Relaxed structures: In

Films of In with (0001) faces were cut to different thicknesses. Each has the bulk's composition, and bare surfaces. The in-plane lattice was held at the bulk's, and all atoms relaxed.

The (0001) surface of In (R-3m), 5.7 Å film, relaxed in PBE (VASP):
2
Lattice="3.3526 0 0 -1.6763 2.9034 0 0 0 15.8276" pbc="T T F"
In 0 1.936 6.524
In 0 0 9.304

The (0001) surface of In (R-3m), 14.2 Å film, relaxed in PBE (VASP):
5
Lattice="3.3526 0 0 -1.6763 2.9034 0 0 0 24.3395" pbc="T T F"
In 0 1.936 6.52
In 0 0 9.321
In 0 1.936 12.17
In 1.676 0.968 15.018
In 0 1.936 17.82

The (0001) surface of In (R-3m), 22.7 Å film, relaxed in PBE (VASP):
8
Lattice="3.3526 0 0 -1.6763 2.9034 0 0 0 32.8515" pbc="T T F"
In 0 1.936 6.538
In 0 0 9.345
In 0 1.936 12.157
In 1.676 0.968 15.008
In 0 1.936 17.843
In 1.676 0.968 20.694
In 0 0 23.507
In 1.676 0.968 26.313
